Computed properties of LuIrCoIn (F-43m)

LuIrCoIn was built from ScIrCoIn (F-43m) by replacing Sc by Lu.

How was it computed?
We optimised the atoms and lattice with plane-wave r2SCAN in our DFT code, keeping the symmetry. For comparison we relaxed it with the hybrid HSE06 (our DFT code), PBEsol (our DFT code) and the machine-learned potential SevenNet-l3i5.

Computing times, on virtual CPUs of a shared AMD EPYC server
Method | k-points | One run
r2SCAN (our DFT code) | 11×11×11 | 40 s on 1 CPU
r2SCAN (GPAW) | 11×11×11 | not given
PBEsol (our DFT code) | 11×11×11 | 26 s on 1 CPU
r2SCAN (our DFT code, second run) | 11×11×11 | 26 s on 1 CPU
OFR2 (VASP) | 11×11×11 | not given
HSE06 (our DFT code) | 9×9×9 | 48 s on 6 CPUs
SevenNet-l3i5 | n/a | under 1 s on 1 CPU
PBEsol+DMFT (w2dynamics) | 16×16×16 | not given
One run is the wall time to compute the 4-atom cell from scratch, at fixed geometry with those k-points, plus any analysis of its bands, orbitals and charges, which differs between methods. DMFT's k-points and times are for primitive cells, which can have fewer atoms, and one run covers its bands and all the iterations of its loop.

The properties listed below are for a state with no moment on Co. HSE06 tends to make a metal's bands too wide and its moments too large, so a GGA is often nearer to measurement. The density of states is a broadened average over interpolated bands, and can be 20% or more from the value at the Fermi level itself.

What does the calculation predict?
Property | Method and value
Formation energy (eV/atom) | r2SCAN gives −0.386, HSE06 gives −0.367, PBEsol gives −0.359, SevenNet-l3i5 gives −0.395
Volume per atom (Å³) | r2SCAN gives 16.71, HSE06 gives 16.77, PBEsol gives 16.40, SevenNet-l3i5 gives 17.14
Bulk modulus (GPa) | HSE06 gives 155, PBEsol gives 160, SevenNet-l3i5 gives 139
Density of states at E_F (states/eV per atom) | r2SCAN gives 0.41, HSE06 gives 0.16, PBEsol gives 0.42
Shear modulus (GPa) | HSE06 gives 89, PBEsol gives 68, SevenNet-l3i5 gives 34
Debye temperature from elasticity (K) | HSE06 gives 333, PBEsol gives 292, SevenNet-l3i5 gives 210

It has no band gap in r2SCAN. It has none in HSE06 either. Dynamical mean-field theory (PBEsol+DMFT in w2dynamics; U = 7.3 eV and J = 0.88 eV on Co d; no 4f states) describes the paramagnet at 600 K. Such results depend on U and J. The paramagnet is a Fermi liquid. It has a mass enhancement of 1.7 and no large unscreened d moment.

What is known of its stability?
At 0 K, r2SCAN finds no imaginary vibration at the zone centre.

Where are the atoms?
The crystal is cubic (F-43m). Its primitive cell in extended XYZ format, in Å:
4
Lattice="0 3.221 3.221 3.221 0 3.221 3.221 3.221 0" pbc="T T T"
Lu 0 0 0
Co 4.832 4.832 4.832
In 3.221 3.221 3.221
Ir 1.611 1.611 1.611